Relaxed structures: Mn2NiCuSb2

In Mn2NiCuSb2, every Cu atom was replaced by Li, Pd, Ag or Au. Each began in the structure of Mn2NiCuSb2, and the atoms and the lattice relaxed within its symmetry.

Mn2NiAgSb2 (R3m), held on the lattice of Mn2NiCuSb2, spin-polarized, relaxed in PBEsol (Quantum ESPRESSO):
{"group": "R3m", "cell": {"a": 4.175, "c": 20.47}, "sites": [["Ag", "3a", 0, 0, 0.4986], ["Mn", "3a", 0, 0, 0.1184], ["Mn", "3a", 0, 0, 0.6301], ["Ni", "3a", 0, 0, 0.0017], ["Sb", "3a", 0, 0, 0.3684], ["Sb", "3a", 0, 0, 0.8828]]}
